Monoclinic NaLi2N9 from first principles

NaLi2N9 was built from NaN3 (R3m) by replacing 66.7% of the Na by Li in an ordered pattern.

Method
The geometry is from PBEsol (our DFT code, 420 eV cutoff) under symmetry constraints. Single-point runs followed with the hybrid HSE06 (our DFT code). Values from the machine-learned potential SevenNet-l3i5 and r2SCAN (our DFT code) follow a separate relaxation.

Computing times, on virtual CPUs of a shared AMD EPYC server
Method | k-points | One run
PBEsol (our DFT code) | 5×5×5 | 20 s on 1 CPU
r2SCAN (our DFT code) | 5×5×5 | 20 s on 1 CPU
HSE06 (our DFT code) | 3×3×3 | 38 s on 1 CPU
HSE06+BSE (VASP) | 6×6×6 | not given
SevenNet-l3i5 | n/a | under 1 s on 1 CPU
One run is the wall time to compute the 12-atom cell from scratch, at fixed geometry with those k-points, plus any analysis of its bands, orbitals and charges, which differs between methods. The time of a method with +BSE in its name includes its semilocal bands and screening, but not the run whose gap it borrows.

Structure
Monoclinic, C2/m (No. 12), with a = 5.790 Å, b = 10.233 Å, c = 5.025 Å, β = 107.0°
N 8j (0.117, 0.3197, 0.235), 4i (0.079, 0, 0.244), 4g (0, 0.3200, 0), 2a (0, 0, 0)
Li 4h (0, 0.1655, 1/2)
Na 2d (0, 1/2, 1/2)

Na has 6 N at 2.40 to 2.48 Å; Li has 6 N at 2.24 to 2.29 Å.

Properties
Band gap (eV): PBEsol gives 3.75, HSE06 gives 5.03, r2SCAN gives 4.25
Formation energy (eV/atom): PBEsol gives −0.177, SevenNet-l3i5 gives −0.180, r2SCAN gives −0.143
Volume per atom (Å³): PBEsol gives 11.86, SevenNet-l3i5 gives 12.61, r2SCAN gives 11.80
Mean static permittivity: PBEsol gives 8.9, r2SCAN gives 8.5
Bulk modulus (GPa): SevenNet-l3i5 gives 34
Harmonic-mean electron mass (m_e): PBEsol gives 1.388, r2SCAN gives 1.338
Long-wavelength refractive index: PBEsol gives 1.64, r2SCAN gives 1.61

In PBEsol the gap is indirect; the valence edge is mainly N p; the conduction edge is mainly N p. Excitons were added by the Bethe-Salpeter equation (HSE06+BSE, in VASP), on PBEsol bands moved rigidly to the gap of HSE06. A supercell's folded zone can make an indirect gap and its exciton count as direct. In tests, such excitons' binding energies lay up to 35% above those of published calculations. The ions are held still. In a polar crystal their screening weakens the real binding, at times severalfold if it is well under 1 eV. In HSE06+BSE, the lowest direct exciton's binding energy is 3.07 eV. The binding energy counts from the smallest direct gap, and that exciton is dark or weak. The cohesive energies that follow leave out zero-point motion and spin-orbit coupling. Auxiliary-field quantum Monte Carlo (AFQMC, in our DFT code with VASP) gives a cohesive energy of 4.06 ± 0.07 eV/atom at the PBEsol geometry, while PBEsol gives 4.62, r2SCAN gives 4.08, Hartree-Fock gives 1.62 and the RPA on Hartree-Fock's orbitals gives 3.49.

Stability
At 0 K, PBEsol finds almost no stiffness against one strain. Its PBEsol energy of mixing from NaN3 and LiN3 in the R-3m structure is +8 meV/atom.